Relaxed structures: Ga6PAs2Sb3

In Ga6PAs2Sb3, a fraction x of the Ga atoms was replaced by Al. Every composition used one cell of 12 atoms with 6 of these sites, and the atoms and the lattice relaxed.

Ga6PAs2Sb3 (Cm), relaxed in HSE06 (VASP):
{"group": "Cm", "cell": {"a": 13.761, "b": 4.151, "c": 11.73, "beta": 115.24}, "sites": [["As", "2a", 0.0019, 0.5, 0.3781], ["As", "2a", 0.1669, 0, 0.2142], ["Ga", "2a", 0.0107, 0, 0.5025], ["Ga", "2a", 0.0113, 0, 0.011], ["Ga", "2a", 0.1583, 0.5, 0.3259], ["Ga", "2a", 0.1661, 0.5, 0.8147], ["Ga", "2a", 0.3214, 0, 0.6669], ["Ga", "2a", 0.3321, 0, 0.1796], ["P", "2a", 0.1648, 0, 0.7026], ["Sb", "2a", 0.0014, 0.5, 0.873], ["Sb", "2a", 0.3322, 0.5, 0.5388], ["Sb", "2a", 0.3328, 0.5, 0.0426]]}

Ga6PAs2Sb3 (Cm), relaxed in PBEsol (VASP):
{"group": "Cm", "cell": {"a": 13.713, "b": 4.138, "c": 11.691, "beta": 115.22}, "sites": [["As", "2a", 0.3328, 0.5, 0.7854], ["As", "2a", 0.4982, 0, 0.6218], ["Ga", "2a", 0.1679, 0.5, 0.8203], ["Ga", "2a", 0.179, 0.5, 0.3329], ["Ga", "2a", 0.3339, 0, 0.1861], ["Ga", "2a", 0.3418, 0, 0.6739], ["Ga", "2a", 0.4884, 0.5, 0.9887], ["Ga", "2a", 0.489, 0.5, 0.4973], ["P", "2a", 0.3354, 0.5, 0.2974], ["Sb", "2a", 0.1674, 0, 0.9579], ["Sb", "2a", 0.1675, 0, 0.4611], ["Sb", "2a", 0.4986, 0, 0.1273]]}

AlGa5PAs2Sb3 (Cm), relaxed in PBEsol (VASP):
{"group": "Cm", "cell": {"a": 13.735, "b": 4.143, "c": 11.716, "beta": 115.24}, "sites": [["Al", "2a", 0.4878, 0.5, 0.988], ["As", "2a", 0.3323, 0.5, 0.7842], ["As", "2a", 0.4982, 0, 0.6217], ["Ga", "2a", 0.1681, 0.5, 0.8198], ["Ga", "2a", 0.1793, 0.5, 0.3339], ["Ga", "2a", 0.3339, 0, 0.1866], ["Ga", "2a", 0.3417, 0, 0.6732], ["Ga", "2a", 0.489, 0.5, 0.4972], ["P", "2a", 0.3351, 0.5, 0.2977], ["Sb", "2a", 0.1676, 0, 0.4613], ["Sb", "2a", 0.1683, 0, 0.9575], ["Sb", "2a", 0.4988, 0, 0.129]]}

AlGa5PAs2Sb3 (Cm), relaxed in r2SCAN (VASP):
{"group": "Cm", "cell": {"a": 13.767, "b": 4.154, "c": 11.74, "beta": 115.24}, "sites": [["Al", "2a", 0.012, 0, 0.0119], ["As", "2a", 0.0019, 0.5, 0.3783], ["As", "2a", 0.1672, 0, 0.2149], ["Ga", "2a", 0.0108, 0, 0.5027], ["Ga", "2a", 0.1583, 0.5, 0.3264], ["Ga", "2a", 0.1661, 0.5, 0.8141], ["Ga", "2a", 0.321, 0, 0.666], ["Ga", "2a", 0.3319, 0, 0.1803], ["P", "2a", 0.1651, 0, 0.7023], ["Sb", "2a", 0.0012, 0.5, 0.8716], ["Sb", "2a", 0.3321, 0.5, 0.5386], ["Sb", "2a", 0.3322, 0.5, 0.043]]}

Al3Ga3PAs2Sb3 (Cm), relaxed in PBEsol (VASP):
{"group": "Cm", "cell": {"a": 13.767, "b": 4.154, "c": 11.743, "beta": 115.23}, "sites": [["Al", "2a", 0.1679, 0.5, 0.8194], ["Al", "2a", 0.1799, 0.5, 0.3335], ["Al", "2a", 0.4874, 0.5, 0.9876], ["As", "2a", 0.3325, 0.5, 0.784], ["As", "2a", 0.4975, 0, 0.6215], ["Ga", "2a", 0.3345, 0, 0.1865], ["Ga", "2a", 0.3413, 0, 0.6731], ["Ga", "2a", 0.489, 0.5, 0.4977], ["P", "2a", 0.3364, 0.5, 0.2978], ["Sb", "2a", 0.1671, 0, 0.4621], ["Sb", "2a", 0.1684, 0, 0.9591], ["Sb", "2a", 0.4981, 0, 0.1277]]}

Al3Ga3PAs2Sb3 (Cm), relaxed in r2SCAN (VASP):
{"group": "Cm", "cell": {"a": 13.792, "b": 4.164, "c": 11.767, "beta": 115.23}, "sites": [["Al", "2a", 0.168, 0.5, 0.8191], ["Al", "2a", 0.1797, 0.5, 0.3336], ["Al", "2a", 0.4876, 0.5, 0.9878], ["As", "2a", 0.3328, 0.5, 0.7851], ["As", "2a", 0.4978, 0, 0.6219], ["Ga", "2a", 0.3341, 0, 0.1857], ["Ga", "2a", 0.3415, 0, 0.6736], ["Ga", "2a", 0.4892, 0.5, 0.4977], ["P", "2a", 0.3358, 0.5, 0.2979], ["Sb", "2a", 0.1676, 0, 0.4621], ["Sb", "2a", 0.1678, 0, 0.9581], ["Sb", "2a", 0.4982, 0, 0.1276]]}

Al5GaPAs2Sb3 (Cm), relaxed in PBEsol (VASP):
{"group": "Cm", "cell": {"a": 13.788, "b": 4.16, "c": 11.76, "beta": 115.2}, "sites": [["Al", "2a", 0.1678, 0.5, 0.8188], ["Al", "2a", 0.1791, 0.5, 0.333], ["Al", "2a", 0.3337, 0, 0.1876], ["Al", "2a", 0.3425, 0, 0.6746], ["Al", "2a", 0.4877, 0.5, 0.9875], ["As", "2a", 0.3326, 0.5, 0.7841], ["As", "2a", 0.498, 0, 0.6213], ["Ga", "2a", 0.4896, 0.5, 0.4977], ["P", "2a", 0.3362, 0.5, 0.2981], ["Sb", "2a", 0.1672, 0, 0.4621], ["Sb", "2a", 0.1679, 0, 0.958], ["Sb", "2a", 0.4978, 0, 0.1273]]}

Al6PAs2Sb3 (Cm), relaxed in HSE06 (VASP):
{"group": "Cm", "cell": {"a": 13.801, "b": 4.162, "c": 11.76, "beta": 115.22}, "sites": [["Al", "2a", 0.1678, 0.5, 0.8192], ["Al", "2a", 0.1791, 0.5, 0.333], ["Al", "2a", 0.3337, 0, 0.1865], ["Al", "2a", 0.3425, 0, 0.6747], ["Al", "2a", 0.4881, 0.5, 0.9877], ["Al", "2a", 0.4889, 0.5, 0.4982], ["As", "2a", 0.3327, 0.5, 0.7846], ["As", "2a", 0.498, 0, 0.6216], ["P", "2a", 0.336, 0.5, 0.2978], ["Sb", "2a", 0.1675, 0, 0.4621], ["Sb", "2a", 0.1678, 0, 0.9576], ["Sb", "2a", 0.498, 0, 0.1271]]}

Al6PAs2Sb3 (Cm), relaxed in PBEsol (VASP):
{"group": "Cm", "cell": {"a": 13.802, "b": 4.163, "c": 11.763, "beta": 115.22}, "sites": [["Al", "2a", 0.1678, 0.5, 0.819], ["Al", "2a", 0.1794, 0.5, 0.3331], ["Al", "2a", 0.3337, 0, 0.187], ["Al", "2a", 0.3427, 0, 0.6747], ["Al", "2a", 0.4878, 0.5, 0.9875], ["Al", "2a", 0.4887, 0.5, 0.498], ["As", "2a", 0.3325, 0.5, 0.7841], ["As", "2a", 0.498, 0, 0.6214], ["P", "2a", 0.3361, 0.5, 0.2976], ["Sb", "2a", 0.1674, 0, 0.4622], ["Sb", "2a", 0.168, 0, 0.958], ["Sb", "2a", 0.498, 0, 0.1274]]}

Al6PAs2Sb3 (Cm), relaxed in r2SCAN (VASP):
{"group": "Cm", "cell": {"a": 13.819, "b": 4.166, "c": 11.781, "beta": 115.22}, "sites": [["Al", "2a", 0.1679, 0.5, 0.8188], ["Al", "2a", 0.1791, 0.5, 0.333], ["Al", "2a", 0.3337, 0, 0.1868], ["Al", "2a", 0.3426, 0, 0.6748], ["Al", "2a", 0.4879, 0.5, 0.9873], ["Al", "2a", 0.4888, 0.5, 0.4983], ["As", "2a", 0.3327, 0.5, 0.7844], ["As", "2a", 0.4979, 0, 0.6216], ["P", "2a", 0.336, 0.5, 0.298], ["Sb", "2a", 0.1675, 0, 0.4622], ["Sb", "2a", 0.1679, 0, 0.9576], ["Sb", "2a", 0.4979, 0, 0.1271]]}
